Crystal record: Li4SnSiSb4 (Amm2)

This crystal was derived from Li4PbSiP4 (Amm2; itself made from Au2PbP2 by substitution) by replacing Pb by Sn, then replacing P by Sb.

Method
Structure relaxed by PBEsol in the program GPAW. Relaxed separately: PBE (VASP).

Computing times, on virtual CPUs of a shared server
Method | k-points | One run
PBEsol (GPAW) | 3×11×11 | 3 min on 8 CPUs
PBE (VASP) | 3×11×11 | not given
One run is the wall time to compute the 10-atom cell from scratch, at fixed geometry with those k-points, plus any analysis of its bands, orbitals and charges, which differs between methods.

An atom moved by 0.9 Å as the cell relaxed, so its bonds may not be those that it was built with. The cell's proportions changed by 43% as it relaxed. A machine-learned potential finds that this structure, once disturbed, distorts and gains at least 160 meV per atom. The density of states is a broadened average over interpolated bands, and can be 20% or more from the value at the Fermi level itself.

Structure
data_Li4SnSiSb4
_symmetry_space_group_name_H-M 'Amm2'
_symmetry_Int_Tables_number 38
_cell_length_a 14.344
_cell_length_b 3.134
_cell_length_c 10.433
_cell_angle_alpha 90
_cell_angle_beta 90
_cell_angle_gamma 90
loop_
_atom_site_label
_atom_site_fract_x
_atom_site_fract_y
_atom_site_fract_z
Li1 0.3548 0 0.8772
Li2 0.5 0 0.2721
Li3 0 0 0.9274
Si1 0.5 0 0.5353
Sb1 0.3423 0 0.1372
Sb2 0.1654 0 0.7971
Sn1 0 0 0.6421

Properties
Formation energy (eV/atom): PBEsol gives −0.061
Volume per atom (Å³): PBEsol gives 23.45, PBE gives 24.63
Density of states at E_F (states/eV per atom): PBEsol gives 0.27, PBE gives 0.29

It has no band gap in PBEsol, and the states at the Fermi level are mainly Sb p. Local-orbital PBE+D3(BJ) in the program CP2K has no result, as it relaxes the crystal to another structure. The machine-learned potential MACE-MPA-0 has no result, as it relaxes the crystal to another structure.